Relaxed structures: VPtSe3Te

In VPtSe3Te, every Pt atom was replaced by Sn or W. Each began in the structure of VPtSe3Te, and the atoms and the lattice relaxed within its symmetry.

VPtSe3Te (C2/m), spin-polarized, unstable to distortion according to a learned potential, relaxed in r2SCAN+rVV10 (VASP):
{"group": "C2/m", "cell": {"a": 11.52, "b": 7.253, "c": 6.446, "beta": 91.09}, "sites": [["Pt", "4i", 0.2478, 0, 0.511], ["Se", "4i", 0.1259, 0.5, 0.1567], ["Se", "8j", 0.1324, 0.258, 0.6632], ["Te", "4i", 0.1065, 0, 0.1752], ["V", "4e", 0.25, 0.25, 0]]}

VWSe3Te (C2/m), unstable to distortion according to a learned potential, relaxed in r2SCAN+rVV10 (VASP):
{"group": "C2/m", "cell": {"a": 14.048, "b": 6.766, "c": 5.908, "beta": 105.74}, "sites": [["Se", "4i", 0.1396, 0.5, 0.7549], ["Se", "8j", 0.1321, 0.2478, 0.251], ["Te", "4i", 0.1101, 0, 0.7601], ["V", "4e", 0.25, 0.25, 0], ["W", "4i", 0.2498, 0.5, 0.4588]]}

VSnSe3Te (C2/m), held on the lattice of VPtSe3Te, spin-polarized, relaxed in rev-vdW-DF2 (VASP):
{"group": "C2/m", "cell": {"a": 11.366, "b": 7.254, "c": 6.449, "beta": 90.6}, "sites": [["Se", "4i", 0.1178, 0.5, 0.1387], ["Se", "8j", 0.1145, 0.2597, 0.7005], ["Sn", "4i", 0.2483, 0.5, 0.4758], ["Te", "4i", 0.1031, 0, 0.159], ["V", "4e", 0.25, 0.25, 0]]}

VSnSe3Te (C2/m), held on the lattice of VPtSe3Te, spin-polarized, relaxed in r2SCAN+rVV10 (VASP) (doubtful):
{"group": "C2/m", "cell": {"a": 11.52, "b": 7.253, "c": 6.446, "beta": 91.09}, "sites": [["Se", "4i", 0.1192, 0.5, 0.1415], ["Se", "8j", 0.1185, 0.2604, 0.6852], ["Sn", "4i", 0.248, 0.5, 0.4742], ["Te", "4i", 0.1008, 0, 0.1571], ["V", "4e", 0.25, 0.25, 0]]}
